Crystal record: ScFe3Pt3P4 (Amm2)

The starting structure is that of ScRh6P4 (P-6), with Rh replaced by equal parts of Fe and Pt in one ordered arrangement.

Method
The geometry is from PBE (VASP, 450 eV cutoff) under symmetry constraints. Single-point runs followed with r2SCAN (VASP) and PBEsol (GPAW).

Computing times, on virtual CPUs of a shared server
Method | k-points | One run
PBE (VASP) | 5×8×5 | not given
PBEsol (GPAW) | 5×8×5 | 5.6 min on 8 CPUs
r2SCAN (VASP) | 5×8×5 | not given
One run is the wall time to compute the 11-atom cell from scratch, at fixed geometry with those k-points, plus any analysis of its bands, orbitals and charges, which differs between methods.

The density of states is a broadened average over interpolated bands, and can be 20% or more from the value at the Fermi level itself. The formation energy's elemental references include orthorhombic P. The spins were started parallel.

Structure
The crystal is orthorhombic (Amm2). Its primitive cell in POSCAR format:
ScFe3Pt3P4
1.0
6.8141 0 0.1384
0 3.6094 0
-3.2872 0 5.9704
P Sc Fe Pt
4 1 3 3
Direct
0.6822 0 0.3178
0.1507 0.5 0.3641
0.6359 0.5 0.8493
0.2102 0.5 0.7898
0.9826 0 0.0174
0.4793 0 0.9255
0.0745 0 0.5207
0.7866 0.5 0.2134
0.4754 0 0.5246
0.8313 0.5 0.6419
0.3581 0.5 0.1687

Properties
Property | Method and value
Formation energy (eV/atom) | PBE gives −0.660
Spin moment per atom (μB) | PBE gives 0.17, r2SCAN gives 0.21, PBEsol gives 0.10
Volume per atom (Å³) | PBE gives 13.50
Density of states within 0.4 eV of E_F (states/eV per atom) | PBE gives 0.53, r2SCAN gives 0.40, PBEsol gives 0.57

It has no band gap in PBE, and the states at the Fermi level are mainly Fe d.